Relaxed structures: W2SSeTe2

In W2SSeTe2, every W atom was replaced by Nb or Mo. Each began in the structure of W2SSeTe2, and the atoms and the lattice relaxed within its symmetry.

W2SSeTe2 (P3m1), relaxed in BEEF-vdW (VASP):
{"group": "P3m1", "cell": {"a": 3.41, "c": 14.188}, "sites": [["S", "1a", 0, 0, 0.3717], ["Se", "1c", "2/3", "1/3", 0.6203], ["Te", "1a", 0, 0, 0.1338], ["Te", "1c", "2/3", "1/3", 0.8698], ["W", "1a", 0, 0, 0.7365], ["W", "1c", "2/3", "1/3", 0.2679]]}

Nb2SSeTe2 (P3m1), relaxed in r2SCAN+D3(BJ) (VASP):
{"group": "P3m1", "cell": {"a": 3.549, "c": 13.112}, "sites": [["Nb", "1a", 0, 0, 0.724], ["Nb", "1c", "2/3", "1/3", 0.2815], ["S", "1a", 0, 0, 0.3858], ["Se", "1c", "2/3", "1/3", 0.6047], ["Te", "1a", 0, 0, 0.1339], ["Te", "1c", "2/3", "1/3", 0.8701]]}

Nb2SSeTe2 (P3m1), relaxed in rev-vdW-DF2 (VASP):
{"group": "P3m1", "cell": {"a": 3.542, "c": 13.068}, "sites": [["Nb", "1a", 0, 0, 0.7243], ["Nb", "1c", "2/3", "1/3", 0.2814], ["S", "1a", 0, 0, 0.387], ["Se", "1c", "2/3", "1/3", 0.6031], ["Te", "1a", 0, 0, 0.1316], ["Te", "1c", "2/3", "1/3", 0.8726]]}

Nb2SSeTe2 (P3m1), relaxed in BEEF-vdW (VASP):
{"group": "P3m1", "cell": {"a": 3.571, "c": 13.76}, "sites": [["Nb", "1a", 0, 0, 0.7271], ["Nb", "1c", "2/3", "1/3", 0.2785], ["S", "1a", 0, 0, 0.3794], ["Se", "1c", "2/3", "1/3", 0.611], ["Te", "1a", 0, 0, 0.1363], ["Te", "1c", "2/3", "1/3", 0.8678]]}

Mo2SSeTe2 (P3m1), relaxed in r2SCAN+D3(BJ) (VASP) (doubtful: two programs disagree under rev-vdW-DF2):
{"group": "P3m1", "cell": {"a": 3.382, "c": 13.406}, "sites": [["Mo", "1a", 0, 0, 0.7314], ["Mo", "1c", "2/3", "1/3", 0.2729], ["S", "1a", 0, 0, 0.3815], ["Se", "1c", "2/3", "1/3", 0.6108], ["Te", "1a", 0, 0, 0.1329], ["Te", "1c", "2/3", "1/3", 0.8705]]}

Mo2SSeTe2 (P3m1), relaxed in BEEF-vdW (VASP):
{"group": "P3m1", "cell": {"a": 3.414, "c": 14.122}, "sites": [["Mo", "1a", 0, 0, 0.7359], ["Mo", "1c", "2/3", "1/3", 0.2685], ["S", "1a", 0, 0, 0.3722], ["Se", "1c", "2/3", "1/3", 0.6199], ["Te", "1a", 0, 0, 0.1342], ["Te", "1c", "2/3", "1/3", 0.8693]]}
